Relaxed structures: Sb2Te3

Biaxial strain was applied to Sb2Te3 in the (0001) plane. Positive strain is tensile. The atoms and the rest of the lattice relaxed, so that the only stress is the imposed one.

Sb2Te3 (R-3m), -1% biaxial strain in the (0001) plane, relaxed in PBE+D3(BJ) (VASP):
{"group": "R-3m", "cell": {"a": 4.231, "c": 30.134}, "sites": [["Sb", "6c", 0, 0, 0.3989], ["Te", "3a", 0, 0, 0], ["Te", "6c", 0, 0, 0.2102]]}

Sb2Te3 (R-3m), +1% biaxial strain in the (0001) plane, relaxed in PBE+D3(BJ) (VASP):
{"group": "R-3m", "cell": {"a": 4.317, "c": 29.499}, "sites": [["Sb", "6c", 0, 0, 0.3991], ["Te", "3a", 0, 0, 0], ["Te", "6c", 0, 0, 0.21]]}

Sb2Te3 (R-3m), +2% biaxial strain in the (0001) plane, relaxed in PBE+D3(BJ) (VASP):
{"group": "R-3m", "cell": {"a": 4.36, "c": 29.182}, "sites": [["Sb", "6c", 0, 0, 0.3992], ["Te", "3a", 0, 0, 0], ["Te", "6c", 0, 0, 0.2099]]}

Sb2Te3 (R-3m), +2% biaxial strain in the (0001) plane, other dimensions held, relaxed in PBE+D3(BJ) (VASP):
{"group": "R-3m", "cell": {"a": 4.36, "c": 29.818}, "sites": [["Sb", "6c", 0, 0, 0.3986], ["Te", "3a", 0, 0, 0], ["Te", "6c", 0, 0, 0.2114]]}
